Relaxed structures: HfO2

The amount of Co in HfO2 was varied, by putting it in place of one Hf atom in cells of 24 and 12 atoms. In each cell the atoms and the lattice relaxed.

Co substituting for Hf in HfO2 (Pnma), 12.5% Co, spin-polarized, relaxed in r2SCAN:
24
Lattice="-5.5444 -3.3247 0.1052 5.5444 -3.3247 -0.1052 -0.1229 -3.3247 6.4024" pbc="T T T"
O 0.708 -4.153 0.499
O 0.708 -0.834 0.499
Hf 4.132 -4.162 0.619
Hf -1.413 -4.15 0.724
O 2.687 -2.494 0.985
O -2.957 -2.494 1.159
O -0.221 -5.818 2.122
O -0.243 -2.494 2.207
Hf 1.379 -4.193 2.484
Hf -4.165 -4.119 2.589
O 3.538 -4.175 2.716
O -2.007 -4.137 2.822
O 2.086 -5.818 3.635
O -3.63 -5.818 3.694
Co 4.093 -5.818 3.671
Hf -1.45 -5.818 3.954
O 0.203 -7.287 4.241
O 0.203 -4.349 4.241
O 2.671 -7.579 5.425
O -2.874 -7.383 5.53
Hf 1.278 -5.818 5.636
O 4.578 -5.818 5.559
Hf -4.316 -5.818 5.753
O -0.92 -5.818 5.96

Co substituting for Hf in HfO2 (Pnma), 12.5% Co, spin-polarized, relaxed in PBEsol (doubtful):
24
Lattice="-5.5222 -3.323 0.0676 5.5222 -3.323 -0.0676 -0.0796 -3.323 6.3725" pbc="T T T"
O 0.712 -4.142 0.505
O 0.712 -0.842 0.505
Hf 4.122 -4.126 0.608
Hf -1.4 -4.181 0.676
O 2.661 -2.492 1.016
O -2.973 -2.492 1.164
O -0.188 -5.815 2.137
O -0.217 -2.492 2.257
Hf 1.384 -4.197 2.482
Hf -4.139 -4.11 2.55
O 3.562 -4.164 2.718
O -1.96 -4.143 2.786
Co 3.997 -5.815 3.474
O -3.604 -5.815 3.647
O 2.155 -5.815 3.636
Hf -1.425 -5.815 3.985
O 0.259 -7.236 4.255
O 0.259 -4.395 4.255
O 2.715 -7.614 5.397
O -2.807 -7.34 5.464
Hf 1.319 -5.815 5.612
O 4.583 -5.815 5.608
Hf -4.297 -5.815 5.689
O -0.863 -5.815 5.975

Co substituting for Hf in HfO2 (Pnma), 25% Co, spin-polarized, relaxed in r2SCAN:
12
Lattice="0 -3.2153 0 -5.8785 0 0.2871 0.3337 0 -6.2351" pbc="T T T"
Hf -1.162 -0.804 -5.512
O -4.859 -0.804 -5.449
O -2.819 -2.411 -4.89
O -0.224 -2.411 -4.296
Hf -3.901 -0.804 -3.599
O -1.783 -0.804 -3.167
Co -0.824 -2.411 -2.593
O -3.751 -2.411 -2.46
O -5.517 -0.804 -2
O -0.941 -2.411 -0.686
O -3.092 -0.804 -0.585
Hf -4.396 -2.411 -0.451

Co substituting for Hf in HfO2 (Pnma), 25% Co, spin-polarized, relaxed in PBEsol:
12
Lattice="0 -3.1549 0 -5.8211 0 0.2926 0.3333 0 -6.2951" pbc="T T T"
Hf -1.152 -0.789 -5.58
O -4.805 -0.789 -5.543
O -2.757 -2.366 -4.942
O -0.169 -2.366 -4.33
Hf -3.917 -0.789 -3.665
O -1.79 -0.789 -3.047
Co -0.814 -2.366 -2.599
O -3.704 -2.366 -2.502
O -5.455 -0.789 -2.014
O -0.931 -2.366 -0.688
O -3.051 -0.789 -0.605
Hf -4.38 -2.366 -0.501

Co substituting for Hf in HfO2 (Pnma), 25% Co, spin-polarized, relaxed in HSE06:
12
Lattice="0 -3.2178 0 -5.9052 0 0.2732 0.3211 0 -6.2224" pbc="T T T"
Hf -1.173 -0.804 -5.52
O -4.887 -0.804 -5.433
O -2.854 -2.413 -4.875
O -0.27 -2.413 -4.304
Hf -3.902 -0.804 -3.598
O -1.789 -0.804 -3.164
Co -0.828 -2.413 -2.605
O -3.798 -2.413 -2.456
O -5.564 -0.804 -2.033
O -0.919 -2.413 -0.685
O -3.109 -0.804 -0.584
Hf -4.412 -2.413 -0.439
